Relaxed structures: Ni3Sn4

A uniaxial stress strained Ni3Sn4 along [010]. Positive strain is tensile. The atoms and the rest of the lattice relaxed, so that the only stress is the imposed one.

Ni3Sn4 (C2/m), relaxed in PBE (VASP):
{"group": "C2/m", "cell": {"a": 12.311, "b": 4.099, "c": 5.272, "beta": 105.09}, "sites": [["Ni", "2a", 0, 0, 0], ["Ni", "4i", 0.216, 0, 0.3361], ["Sn", "4i", 0.0725, 0.5, 0.3127], ["Sn", "4i", 0.1715, 0, 0.8118]]}

Ni3Sn4 (C2/m), relaxed in r2SCAN+SOC (VASP):
{"group": "C2/m", "cell": {"a": 12.175, "b": 4.052, "c": 5.198, "beta": 105.01}, "sites": [["Ni", "2a", 0, 0, 0], ["Ni", "4i", 0.2154, 0, 0.3361], ["Sn", "4i", 0.0726, 0.5, 0.3131], ["Sn", "4i", 0.1718, 0, 0.8123]]}

Ni3Sn4 (C2/m), -1% uniaxial strain along [010], relaxed in PBE (VASP):
{"group": "C2/m", "cell": {"a": 12.348, "b": 4.058, "c": 5.29, "beta": 104.91}, "sites": [["Ni", "2a", 0, 0, 0], ["Ni", "4i", 0.2162, 0, 0.336], ["Sn", "4i", 0.0724, 0.5, 0.3133], ["Sn", "4i", 0.1712, 0, 0.8127]]}

Ni3Sn4 (C2/m), -0.5% uniaxial strain along [010], relaxed in PBE (VASP):
{"group": "C2/m", "cell": {"a": 12.329, "b": 4.078, "c": 5.281, "beta": 105.0}, "sites": [["Ni", "2a", 0, 0, 0], ["Ni", "4i", 0.2161, 0, 0.336], ["Sn", "4i", 0.0725, 0.5, 0.313], ["Sn", "4i", 0.1714, 0, 0.8122]]}

Ni3Sn4 (C2/m), +0.5% uniaxial strain along [010], relaxed in PBE (VASP):
{"group": "C2/m", "cell": {"a": 12.295, "b": 4.119, "c": 5.264, "beta": 105.18}, "sites": [["Ni", "2a", 0, 0, 0], ["Ni", "4i", 0.2158, 0, 0.3361], ["Sn", "4i", 0.0725, 0.5, 0.3124], ["Sn", "4i", 0.1716, 0, 0.8114]]}

Ni3Sn4 (C2/m), +1% uniaxial strain along [010], relaxed in PBE (VASP):
{"group": "C2/m", "cell": {"a": 12.278, "b": 4.14, "c": 5.256, "beta": 105.27}, "sites": [["Ni", "2a", 0, 0, 0], ["Ni", "4i", 0.2157, 0, 0.3361], ["Sn", "4i", 0.0726, 0.5, 0.3121], ["Sn", "4i", 0.1716, 0, 0.811]]}

Ni3Sn4 (C2/m), +1% uniaxial strain along [010], relaxed in r2SCAN+SOC (VASP):
{"group": "C2/m", "cell": {"a": 12.143, "b": 4.093, "c": 5.183, "beta": 105.2}, "sites": [["Ni", "2a", 0, 0, 0], ["Ni", "4i", 0.2152, 0, 0.3361], ["Sn", "4i", 0.0727, 0.5, 0.3126], ["Sn", "4i", 0.172, 0, 0.8116]]}

Ni3Sn4 (C2/m), +1% uniaxial strain along [010], other dimensions held, relaxed in PBE (VASP):
{"group": "C2/m", "cell": {"a": 12.311, "b": 4.14, "c": 5.272, "beta": 105.09}, "sites": [["Ni", "2a", 0, 0, 0], ["Ni", "4i", 0.2158, 0, 0.3363], ["Sn", "4i", 0.0727, 0.5, 0.312], ["Sn", "4i", 0.1717, 0, 0.8115]]}
